Relaxed structures: Ga3B2As4Sb

Films of Ga3B2As4Sb with (11-20) faces were cut to different thicknesses. Each has the bulk's composition, and bare surfaces. Indices refer to the conventional cell of the ordered crystal (R3m). The in-plane lattice was held at the bulk's, and all atoms relaxed.

The (11-20) surface of Ga3B2As4Sb (R3m), 3.9 Å film, relaxed in PBE (VASP):
20
Lattice="16.196 -0.0002 0 -0.9251 6.6404 0 0 0 14.9354" pbc="T T F"
Sb 10.739 0.208 5.815
As 6.874 3.746 6.106
As 13.814 3.329 6.21
As 3.637 1.232 6.902
Ga 12.977 1.144 7.02
As 0.075 5.625 7.017
Ga 8.969 4.649 7.122
B 15.566 3.72 7.191
Ga 5.975 1.856 7.437
B 2.009 6.032 7.399
B 2.471 2.712 7.537
Ga 5.512 5.176 7.498
B 16.029 0.4 7.744
Ga 9.432 1.329 7.814
As 0.538 2.305 7.919
Ga 12.514 4.464 7.916
As 3.175 4.552 8.033
As 14.277 0.008 8.725
As 7.336 0.426 8.829
Sb 10.277 3.529 9.12

The (11-20) surface of Ga3B2As4Sb (R3m), 5.8 Å film, relaxed in PBE (VASP):
30
Lattice="16.196 -0.0002 0 -0.9251 6.6404 0 0 0 16.8708" pbc="T T F"
Sb 10.509 0.566 5.907
As 6.384 4.293 6.086
As 14.045 3.147 6.245
As 3.38 1.348 6.603
Ga 8.751 4.764 6.564
Ga 13.02 0.994 6.731
Ga 5.752 2.031 6.811
As 0.221 5.492 7.139
B 15.555 3.563 7.586
B 2.201 6.162 7.577
B 0.066 0.166 8.435
As 7.162 0.797 8.435
Ga 9.66 1.036 8.435
As 0.744 2.137 8.435
B 2.851 2.455 8.435
Sb 10.222 3.648 8.435
Ga 12.951 3.81 8.435
As 3.303 4.564 8.435
Ga 5.762 4.984 8.435
As 13.348 6.305 8.435
B 15.555 3.563 9.285
B 2.201 6.162 9.294
As 0.221 5.492 9.732
Ga 13.02 0.994 10.14
Ga 5.752 2.031 10.06
As 3.38 1.348 10.267
Ga 8.751 4.764 10.307
As 14.045 3.147 10.626
As 6.384 4.293 10.784
Sb 10.509 0.566 10.963

The (11-20) surface of Ga3B2As4Sb (R3m), 7.7 Å film, relaxed in PBE (VASP):
40
Lattice="16.196 -0.0002 0 -0.9251 6.6404 0 0 0 18.8061" pbc="T T F"
Sb 10.652 0.47 5.619
As 6.348 4.246 6.019
As 14.079 3.238 6.156
Ga 8.737 4.814 6.513
Ga 13.119 1.009 6.669
As 3.3 1.414 6.85
As 0.098 5.593 6.89
Ga 5.709 2.075 6.979
B -0.413 3.562 7.237
B 2.013 6.056 7.425
Ga 9.649 1.06 8.066
Ga 12.854 4.011 8.212
Ga 5.627 5.057 8.279
As 7.177 0.789 8.442
Sb 10.199 3.613 8.367
B 0.126 0.068 8.534
As 3.1 4.751 8.532
As 13.336 6.408 8.473
As 0.534 2.293 8.554
B 2.636 2.555 8.58
B 2.173 5.875 10.227
As 3.562 1.431 10.274
As 13.798 3.088 10.334
B -0.336 3.388 10.272
As 0.071 5.613 10.252
Sb 10.661 0.293 10.439
As 6.714 4.11 10.364
Ga 6.09 1.736 10.527
Ga 13.316 0.691 10.594
Ga 9.186 4.38 10.741
B 2.476 2.736 11.381
B 0.049 0.242 11.569
Ga 5.247 5.395 11.827
As 0.561 2.273 11.916
As 2.837 4.734 11.956
Ga 12.656 4.329 12.137
Ga 9.199 1.494 12.293
As 13.616 6.558 12.65
As 6.81 0.926 12.787
Sb 10.19 3.791 13.187
